Relaxed structures: Ag2HgGeS4

Biaxial strain was applied to Ag2HgGeS4 in the (001) plane. Positive strain is tensile. The atoms and the rest of the lattice relaxed, so that the only stress is the imposed one.

Ag2HgGeS4 (I-42m), relaxed in HSE06 (our DFT code):
{"group": "I-42m", "cell": {"a": 5.625, "c": 11.809}, "sites": [["Ag", "4d", 0, 0.5, 0.25], ["Ge", "2b", 0, 0, 0.5], ["Hg", "2a", 0, 0, 0], ["S", "8i", 0.2235, 0.2235, 0.6146]]}

Ag2HgGeS4 (I-42m), relaxed in mBEEF (VASP):
{"group": "I-42m", "cell": {"a": 5.636, "c": 11.773}, "sites": [["Ag", "4d", 0, 0.5, 0.25], ["Ge", "2b", 0, 0, 0.5], ["Hg", "2a", 0, 0, 0], ["S", "8i", 0.2225, 0.2225, 0.615]]}

Ag2HgGeS4 (I-42m), -1% biaxial strain in the (001) plane, relaxed in HSE06 (our DFT code):
{"group": "I-42m", "cell": {"a": 5.569, "c": 11.961}, "sites": [["Ag", "4d", 0, 0.5, 0.25], ["Ge", "2b", 0, 0, 0.5], ["Hg", "2a", 0, 0, 0], ["S", "8i", 0.2238, 0.2238, 0.6144]]}

Ag2HgGeS4 (I-42m), -1% biaxial strain in the (001) plane, relaxed in PBEsol (our DFT code):
{"group": "I-42m", "cell": {"a": 5.544, "c": 11.607}, "sites": [["Ag", "4d", 0, 0.5, 0.25], ["Ge", "2b", 0, 0, 0.5], ["Hg", "2a", 0, 0, 0], ["S", "8i", 0.226, 0.226, 0.619]]}

Ag2HgGeS4 (I-42m), -1% biaxial strain in the (001) plane, relaxed in r2SCAN (our DFT code):
{"group": "I-42m", "cell": {"a": 5.572, "c": 11.856}, "sites": [["Ag", "4d", 0, 0.5, 0.25], ["Ge", "2b", 0, 0, 0.5], ["Hg", "2a", 0, 0, 0], ["S", "8i", 0.2235, 0.2235, 0.616]]}

Ag2HgGeS4 (I-42m), -1% biaxial strain in the (001) plane, relaxed in mBEEF (VASP):
{"group": "I-42m", "cell": {"a": 5.579, "c": 11.928}, "sites": [["Ag", "4d", 0, 0.5, 0.25], ["Ge", "2b", 0, 0, 0.5], ["Hg", "2a", 0, 0, 0], ["S", "8i", 0.2229, 0.2229, 0.6146]]}

Ag2HgGeS4 (I-42m), -2% biaxial strain in the (001) plane, relaxed in HSE06 (our DFT code):
{"group": "I-42m", "cell": {"a": 5.512, "c": 12.112}, "sites": [["Ag", "4d", 0, 0.5, 0.25], ["Ge", "2b", 0, 0, 0.5], ["Hg", "2a", 0, 0, 0], ["S", "8i", 0.2242, 0.2242, 0.6141]]}

Ag2HgGeS4 (I-42m), -2% biaxial strain in the (001) plane, relaxed in PBEsol (our DFT code):
{"group": "I-42m", "cell": {"a": 5.488, "c": 11.77}, "sites": [["Ag", "4d", 0, 0.5, 0.25], ["Ge", "2b", 0, 0, 0.5], ["Hg", "2a", 0, 0, 0], ["S", "8i", 0.2263, 0.2263, 0.6186]]}

Ag2HgGeS4 (I-42m), -2% biaxial strain in the (001) plane, relaxed in r2SCAN (our DFT code):
{"group": "I-42m", "cell": {"a": 5.516, "c": 12.015}, "sites": [["Ag", "4d", 0, 0.5, 0.25], ["Ge", "2b", 0, 0, 0.5], ["Hg", "2a", 0, 0, 0], ["S", "8i", 0.2239, 0.2239, 0.6157]]}

Ag2HgGeS4 (I-42m), -2% biaxial strain in the (001) plane, relaxed in mBEEF (VASP):
{"group": "I-42m", "cell": {"a": 5.523, "c": 12.114}, "sites": [["Ag", "4d", 0, 0.5, 0.25], ["Ge", "2b", 0, 0, 0.5], ["Hg", "2a", 0, 0, 0], ["S", "8i", 0.2231, 0.2231, 0.6142]]}

Ag2HgGeS4 (I-42m), -3% biaxial strain in the (001) plane, relaxed in HSE06 (our DFT code):
{"group": "I-42m", "cell": {"a": 5.456, "c": 12.261}, "sites": [["Ag", "4d", 0, 0.5, 0.25], ["Ge", "2b", 0, 0, 0.5], ["Hg", "2a", 0, 0, 0], ["S", "8i", 0.2245, 0.2245, 0.6139]]}

Ag2HgGeS4 (I-42m), -3% biaxial strain in the (001) plane, relaxed in PBEsol (our DFT code):
{"group": "I-42m", "cell": {"a": 5.432, "c": 11.929}, "sites": [["Ag", "4d", 0, 0.5, 0.25], ["Ge", "2b", 0, 0, 0.5], ["Hg", "2a", 0, 0, 0], ["S", "8i", 0.2266, 0.2266, 0.6183]]}

Ag2HgGeS4 (I-42m), -3% biaxial strain in the (001) plane, relaxed in r2SCAN (our DFT code):
{"group": "I-42m", "cell": {"a": 5.46, "c": 12.172}, "sites": [["Ag", "4d", 0, 0.5, 0.25], ["Ge", "2b", 0, 0, 0.5], ["Hg", "2a", 0, 0, 0], ["S", "8i", 0.2243, 0.2243, 0.6155]]}

Ag2HgGeS4 (I-42m), -3% biaxial strain in the (001) plane, relaxed in mBEEF (VASP):
{"group": "I-42m", "cell": {"a": 5.467, "c": 12.293}, "sites": [["Ag", "4d", 0, 0.5, 0.25], ["Ge", "2b", 0, 0, 0.5], ["Hg", "2a", 0, 0, 0], ["S", "8i", 0.2234, 0.2234, 0.6137]]}

Ag2HgGeS4 (I-42m), -3% biaxial strain in the (001) plane, relaxed in LDA (CP2K):
{"group": "I-42m", "cell": {"a": 5.386, "c": 11.793}, "sites": [["Ag", "4d", 0, 0.5, 0.25], ["Ge", "2b", 0, 0, 0.5], ["Hg", "2a", 0, 0, 0], ["S", "8i", 0.2259, 0.2259, 0.6184]]}

Ag2HgGeS4 (I-42m), -3% biaxial strain in the (001) plane, other dimensions held, relaxed in HSE06 (our DFT code):
{"group": "I-42m", "cell": {"a": 5.456, "c": 11.808}, "sites": [["Ag", "4d", 0, 0.5, 0.25], ["Ge", "2b", 0, 0, 0.5], ["Hg", "2a", 0, 0, 0], ["S", "8i", 0.2249, 0.2249, 0.6156]]}

Ag2HgGeS4 (I-42m), -3% biaxial strain in the (001) plane, other dimensions held, relaxed in PBEsol (our DFT code):
{"group": "I-42m", "cell": {"a": 5.432, "c": 11.443}, "sites": [["Ag", "4d", 0, 0.5, 0.25], ["Ge", "2b", 0, 0, 0.5], ["Hg", "2a", 0, 0, 0], ["S", "8i", 0.2269, 0.2269, 0.6197]]}

Ag2HgGeS4 (I-42m), -3% biaxial strain in the (001) plane, other dimensions held, relaxed in r2SCAN (our DFT code):
{"group": "I-42m", "cell": {"a": 5.46, "c": 11.693}, "sites": [["Ag", "4d", 0, 0.5, 0.25], ["Ge", "2b", 0, 0, 0.5], ["Hg", "2a", 0, 0, 0], ["S", "8i", 0.2246, 0.2246, 0.617]]}

Ag2HgGeS4 (I-42m), -3% biaxial strain in the (001) plane, other dimensions held, relaxed in mBEEF (VASP):
{"group": "I-42m", "cell": {"a": 5.467, "c": 11.774}, "sites": [["Ag", "4d", 0, 0.5, 0.25], ["Ge", "2b", 0, 0, 0.5], ["Hg", "2a", 0, 0, 0], ["S", "8i", 0.2238, 0.2238, 0.6157]]}
